Trigonal Hf5TaNbC3 from first principles

This crystal was built from Ti5TaSiC3 (P3m1; itself made from Ti3C2 by substitution) by replacing Ti by Hf, then replacing Si by Nb.

How was it computed?
Structure relaxed by r2SCAN in the program VASP. Also run on that structure: the hybrid HSE06 (VASP). Relaxed separately: PBEsol (VASP) and the machine-learned potential MACE-MPA-0.

Computing times, on virtual CPUs of a shared Intel Xeon server
Method | k-points | One run
r2SCAN (VASP) | 11×11×2 | not given
r2SCAN (GPAW) | 11×11×2 | 2.6 min on 8 CPUs
PBEsol (VASP) | 11×11×2 | not given
r2SCAN-L (VASP) | 11×11×2 | not given
r2SCAN+rVV10 (VASP) | 11×11×2 | not given
HSE12 (VASP) | 10×10×2 | not given
HSE06 (VASP) | 10×10×2 | not given
MACE-MPA-0 | n/a | under 1 s on 1 CPU
PBEsol+DMFT (w2dynamics) | 14×14×2 | not given
One run is the wall time to compute the 10-atom cell from scratch, at fixed geometry with those k-points, plus any analysis of its bands, orbitals and charges, which differs between methods. HSE12 (VASP) takes its exact exchange from every second k-point along each axis. HSE06 (VASP) takes its exact exchange from every second k-point along each axis. DMFT's k-points and times are for primitive cells, which can have fewer atoms, and one run covers its bands and all the iterations of its loop.

A machine-learned potential finds that this structure, once disturbed, distorts and gains at least 101 meV per atom. The formation energy's elemental references include diamond-cubic C. HSE06 tends to make a metal's bands too wide and its moments too large, so a GGA is often nearer to measurement. The density of states is a broadened average over interpolated bands, and can be 20% or more from the value at the Fermi level itself.

Where are the atoms?
The crystal is trigonal (P3m1). Its primitive cell in extended XYZ format, in Å:
10
Lattice="3.2114 0 0 -1.6057 2.7812 0 0 0 18.2639" pbc="T T T"
C 0 0 16.999
C 1.606 0.927 6.961
C 1.606 0.927 1.535
Nb 0 0 10.782
Hf 0 0 5.767
Hf 0 0 2.719
Hf 1.606 0.927 13.051
Hf 0 1.854 0.15
Hf 0 1.854 8.326
Ta 1.606 0.927 15.898

What does the calculation predict?
Property | r2SCAN | HSE06 | PBEsol | MACE-MPA-0
Formation energy (eV/atom) | −0.526 | n/a | −0.457 | −0.444
Volume per atom (Å³) | 16.31 | n/a | 15.93 | 16.47
Density of states at E_F (states/eV per atom) | 0.52 | 0.36 | 0.58 | n/a

It has no band gap in r2SCAN. It has none in HSE12 or HSE06 either. Dynamical mean-field theory (PBEsol+DMFT in w2dynamics; U = 3 eV and J = 0.48 eV on Nb d) describes the paramagnet at 600 K. Such results depend on U and J. The paramagnet is a Fermi liquid. It has a mass enhancement of 1.0 and no large unscreened d moment.

What is known of its stability?
At 0 K, MACE-MPA-0 finds it unstable, with imaginary vibration at the zone centre (down to 56i cm⁻¹).